Relaxed structures: C6H8N2

In C6H8N2, every N atom was replaced by P or As. Each began in the structure of C6H8N2, and the atoms and the lattice relaxed within its symmetry.

C6H8N2 (P21/c), relaxed in HSE06+D3 (VASP):
{"group": "P2_1/c", "cell": {"a": 5.6, "b": 4.987, "c": 10.625, "beta": 106.27}, "sites": [["C", "4e", 0.1314, 0.1235, 0.872], ["C", "4e", 0.3243, 0.1796, 0.4404], ["C", "4e", 0.4705, 0.044, 0.3742], ["H", "4e", 0.0519, 0.6866, 0.6223], ["H", "4e", 0.1268, 0.1045, 0.7693], ["H", "4e", 0.167, 0.5732, 0.4183], ["H", "4e", 0.4434, 0.0811, 0.2704], ["N", "4e", 0.3564, 0.1327, 0.5677]]}

C6H8N2 (P21/c), relaxed in r2SCAN+D3(BJ) (our DFT code):
{"group": "P2_1/c", "cell": {"a": 5.469, "b": 4.883, "c": 10.63, "beta": 105.95}, "sites": [["C", "4e", 0.129, 0.1124, 0.8694], ["C", "4e", 0.323, 0.1849, 0.4389], ["C", "4e", 0.4758, 0.0443, 0.3746], ["H", "4e", 0.06, 0.6742, 0.6261], ["H", "4e", 0.1284, 0.0941, 0.7673], ["H", "4e", 0.1649, 0.5883, 0.4159], ["H", "4e", 0.4525, 0.0811, 0.2711], ["N", "4e", 0.3494, 0.1378, 0.566]]}

C6H8P2 (P21/c), relaxed in HSE06+D3 (VASP):
{"group": "P2_1/c", "cell": {"a": 4.852, "b": 6.218, "c": 11.888, "beta": 111.99}, "sites": [["C", "4e", 0.2771, 0.1319, 0.399], ["C", "4e", 0.3867, 0.6123, 0.6407], ["C", "4e", 0.4425, 0.6984, 0.0739], ["H", "4e", 0.1079, 0.2215, 0.3274], ["H", "4e", 0.2079, 0.5093, 0.5827], ["H", "4e", 0.3258, 0.6628, 0.7165], ["H", "4e", 0.4135, 0.0143, 0.8212], ["P", "4e", 0.1251, 0.5916, 0.9505]]}

C6H8P2 (P21/c), relaxed in rVV10 (our DFT code):
{"group": "P2_1/c", "cell": {"a": 4.924, "b": 6.136, "c": 11.816, "beta": 112.84}, "sites": [["C", "4e", 0.2749, 0.1369, 0.3968], ["C", "4e", 0.3868, 0.6051, 0.6427], ["C", "4e", 0.4442, 0.704, 0.0744], ["H", "4e", 0.1052, 0.2281, 0.3233], ["H", "4e", 0.2104, 0.0021, 0.0831], ["H", "4e", 0.3216, 0.6596, 0.7174], ["H", "4e", 0.4128, 0.0065, 0.8148], ["P", "4e", 0.1238, 0.5936, 0.9477]]}

C6H8As2 (P21/c), relaxed in rVV10 (our DFT code):
{"group": "P2_1/c", "cell": {"a": 5.066, "b": 5.521, "c": 13.194, "beta": 110.05}, "sites": [["As", "4e", 0.209, 0.1517, 0.5394], ["C", "4e", 0.1277, 0.1082, 0.8334], ["C", "4e", 0.303, 0.1991, 0.407], ["C", "4e", 0.483, 0.5939, 0.1149], ["H", "4e", 0.098, 0.6269, 0.6807], ["H", "4e", 0.1576, 0.1115, 0.7548], ["H", "4e", 0.1875, 0.5726, 0.3694], ["H", "4e", 0.454, 0.647, 0.1907]]}

C6H8As2 (P21/c), relaxed in r2SCAN+D3(BJ) (our DFT code):
{"group": "P2_1/c", "cell": {"a": 5.009, "b": 5.481, "c": 13.179, "beta": 109.79}, "sites": [["As", "4e", 0.2057, 0.1497, 0.5373], ["C", "4e", 0.1251, 0.1164, 0.8324], ["C", "4e", 0.301, 0.1931, 0.407], ["C", "4e", 0.4812, 0.5891, 0.1137], ["H", "4e", 0.1007, 0.6329, 0.6803], ["H", "4e", 0.154, 0.1244, 0.7541], ["H", "4e", 0.1871, 0.5651, 0.3667], ["H", "4e", 0.4532, 0.6408, 0.1895]]}
